Relaxed structures: Ca2Rh4InSb3

In Ca2Rh4InSb3, one Sb atom in 9 (4-fold site) was replaced by Pb or Bi. All runs used one cell of 30 atoms, in which the atoms and the lattice relaxed.

Ca2Rh4InSb3 (C222), relaxed in HSE12s:
{"group": "C222", "cell": {"a": 6.131, "b": 6.132, "c": 10.988}, "sites": [["Ca", "4k", 0.25, 0.25, 0.2492], ["In", "2c", 0, 0.5, 0.5], ["Rh", "2a", 0, 0, 0], ["Rh", "2b", 0, 0.5, 0], ["Rh", "4k", 0.25, 0.25, 0.6387], ["Sb", "2d", 0, 0, 0.5], ["Sb", "4k", 0.25, 0.25, 0.8688]]}

Pb substituting for Sb (4-fold site) in Ca2Rh4InSb3 (C222), 1 in 9, relaxed in r2SCAN:
{"group": "C222", "cell": {"a": 6.166, "b": 18.498, "c": 11.117}, "sites": [["Ca", "4k", 0.25, 0.25, 0.2483], ["Ca", "8l", 0.2497, 0.0834, 0.7518], ["In", "2c", 0, 0.5, 0.5], ["In", "4h", 0, 0.1661, 0.5], ["Pb", "2d", 0, 0, 0.5], ["Rh", "2a", 0, 0, 0], ["Rh", "2b", 0, 0.5, 0], ["Rh", "4g", 0, "1/6", 0], ["Rh", "4g", 0, 0.3337, 0], ["Rh", "4k", 0.25, 0.25, 0.6391], ["Rh", "8l", 0.2398, 0.4132, 0.3591], ["Sb", "4h", 0, 0.3318, 0.5], ["Sb", "4k", 0.25, 0.25, 0.8691], ["Sb", "8l", 0.2494, 0.0831, 0.1311]]}

Pb substituting for Sb (4-fold site) in Ca2Rh4InSb3 (C222), 1 in 9, relaxed in PBEsol:
{"group": "C222", "cell": {"a": 6.108, "b": 18.324, "c": 11.11}, "sites": [["Ca", "4k", 0.25, 0.25, 0.2485], ["Ca", "8l", 0.2493, 0.0833, 0.7514], ["In", "2c", 0, 0.5, 0.5], ["In", "4h", 0, 0.166, 0.5], ["Pb", "2d", 0, 0, 0.5], ["Rh", "2a", 0, 0, 0], ["Rh", "2b", 0, 0.5, 0], ["Rh", "4g", 0, 0.1667, 0], ["Rh", "4g", 0, 0.3336, 0], ["Rh", "4k", 0.25, 0.25, 0.6397], ["Rh", "8l", 0.2392, 0.4131, 0.3584], ["Sb", "4h", 0, 0.3317, 0.5], ["Sb", "4k", 0.25, 0.25, 0.8686], ["Sb", "8l", 0.2495, 0.0831, 0.1314]]}

Pb substituting for Sb (4-fold site) in Ca2Rh4InSb3 (C222), 1 in 9, relaxed in HSE06:
{"group": "C222", "cell": {"a": 6.134, "b": 18.406, "c": 11.11}, "sites": [["Ca", "4k", 0.25, 0.25, 0.2483], ["Ca", "8l", 0.2493, 0.0834, 0.751], ["In", "2c", 0, 0.5, 0.5], ["In", "4h", 0, 0.1665, 0.5], ["Pb", "2d", 0, 0, 0.5], ["Rh", "2a", 0, 0, 0], ["Rh", "2b", 0, 0.5, 0], ["Rh", "4g", 0, 0.1664, 0], ["Rh", "4g", 0, 0.3339, 0], ["Rh", "4k", 0.25, 0.25, 0.6411], ["Rh", "8l", 0.2395, 0.4128, 0.3581], ["Sb", "4h", 0, 0.3316, 0.5], ["Sb", "4k", 0.25, 0.25, 0.8704], ["Sb", "8l", 0.2493, 0.0828, 0.1309]]}

Pb substituting for Sb (4-fold site) in Ca2Rh4InSb3 (C222), 1 in 9, relaxed in HSE12s:
{"group": "C222", "cell": {"a": 6.127, "b": 18.384, "c": 11.071}, "sites": [["Ca", "4k", 0.25, 0.25, 0.2476], ["Ca", "8l", 0.2494, 0.0834, 0.7519], ["In", "2c", 0, 0.5, 0.5], ["In", "4h", 0, 0.1665, 0.5], ["Pb", "2d", 0, 0, 0.5], ["Rh", "2a", 0, 0, 0], ["Rh", "2b", 0, 0.5, 0], ["Rh", "4g", 0, 0.1665, 0], ["Rh", "4g", 0, 0.3339, 0], ["Rh", "4k", 0.25, 0.25, 0.641], ["Rh", "8l", 0.2393, 0.4127, 0.358], ["Sb", "4h", 0, 0.3316, 0.5], ["Sb", "4k", 0.25, 0.25, 0.8707], ["Sb", "8l", 0.2493, 0.0829, 0.1304]]}

Bi substituting for Sb (4-fold site) in Ca2Rh4InSb3 (C222), 1 in 9, relaxed in r2SCAN:
{"group": "C222", "cell": {"a": 6.183, "b": 18.538, "c": 11.083}, "sites": [["Bi", "2d", 0, 0, 0.5], ["Ca", "4k", 0.25, 0.25, 0.2482], ["Ca", "8l", 0.2488, 0.4161, 0.7526], ["In", "2c", 0, 0.5, 0.5], ["In", "4h", 0, 0.1673, 0.5], ["Rh", "2a", 0, 0, 0], ["Rh", "2b", 0, 0.5, 0], ["Rh", "4g", 0, 0.1667, 0], ["Rh", "4g", 0, 0.3337, 0], ["Rh", "4k", 0.25, 0.25, 0.6391], ["Rh", "8l", 0.2416, 0.4135, 0.36], ["Sb", "4h", 0, 0.3321, 0.5], ["Sb", "4k", 0.25, 0.25, 0.8691], ["Sb", "8l", 0.2495, 0.0831, 0.1313]]}

Bi substituting for Sb (4-fold site) in Ca2Rh4InSb3 (C222), 1 in 9, relaxed in PBEsol:
{"group": "C222", "cell": {"a": 6.125, "b": 18.371, "c": 11.071}, "sites": [["Bi", "2d", 0, 0, 0.5], ["Ca", "4k", 0.25, 0.25, 0.2484], ["Ca", "8l", 0.2491, 0.4162, 0.7523], ["In", "2c", 0, 0.5, 0.5], ["In", "4h", 0, 0.1672, 0.5], ["Rh", "2a", 0, 0, 0], ["Rh", "2b", 0, 0.5, 0], ["Rh", "4g", 0, 0.1667, 0], ["Rh", "4g", 0, 0.3337, 0], ["Rh", "4k", 0.25, 0.25, 0.6397], ["Rh", "8l", 0.2412, 0.4134, 0.3594], ["Sb", "4h", 0, 0.332, 0.5], ["Sb", "4k", 0.25, 0.25, 0.8688], ["Sb", "8l", 0.2495, 0.0831, 0.1316]]}

Bi substituting for Sb (4-fold site) in Ca2Rh4InSb3 (C222), 1 in 9, relaxed in HSE06:
{"group": "C222", "cell": {"a": 6.149, "b": 18.443, "c": 11.074}, "sites": [["Bi", "2d", 0, 0, 0.5], ["Ca", "4k", 0.25, 0.25, 0.2488], ["Ca", "8l", 0.2493, 0.4162, 0.7517], ["In", "2c", 0, 0.5, 0.5], ["In", "4h", 0, 0.1675, 0.5], ["Rh", "2a", 0, 0, 0], ["Rh", "2b", 0, 0.5, 0], ["Rh", "4g", 0, 0.1666, 0], ["Rh", "4g", 0, 0.3337, 0], ["Rh", "4k", 0.25, 0.25, 0.6406], ["Rh", "8l", 0.2417, 0.4135, 0.3589], ["Sb", "4h", 0, 0.3322, 0.5], ["Sb", "4k", 0.25, 0.25, 0.8699], ["Sb", "8l", 0.2495, 0.0831, 0.1308]]}

Bi substituting for Sb (4-fold site) in Ca2Rh4InSb3 (C222), 1 in 9, relaxed in HSE12s:
{"group": "C222", "cell": {"a": 6.141, "b": 18.42, "c": 11.036}, "sites": [["Bi", "2d", 0, 0, 0.5], ["Ca", "4k", 0.25, 0.25, 0.2482], ["Ca", "8l", 0.2492, 0.4162, 0.7524], ["In", "2c", 0, 0.5, 0.5], ["In", "4h", 0, 0.1675, 0.5], ["Rh", "2a", 0, 0, 0], ["Rh", "2b", 0, 0.5, 0], ["Rh", "4g", 0, 0.1666, 0], ["Rh", "4g", 0, 0.3337, 0], ["Rh", "4k", 0.25, 0.25, 0.6406], ["Rh", "8l", 0.2416, 0.4135, 0.3588], ["Sb", "4h", 0, 0.3322, 0.5], ["Sb", "4k", 0.25, 0.25, 0.8703], ["Sb", "8l", 0.2495, 0.0831, 0.1304]]}
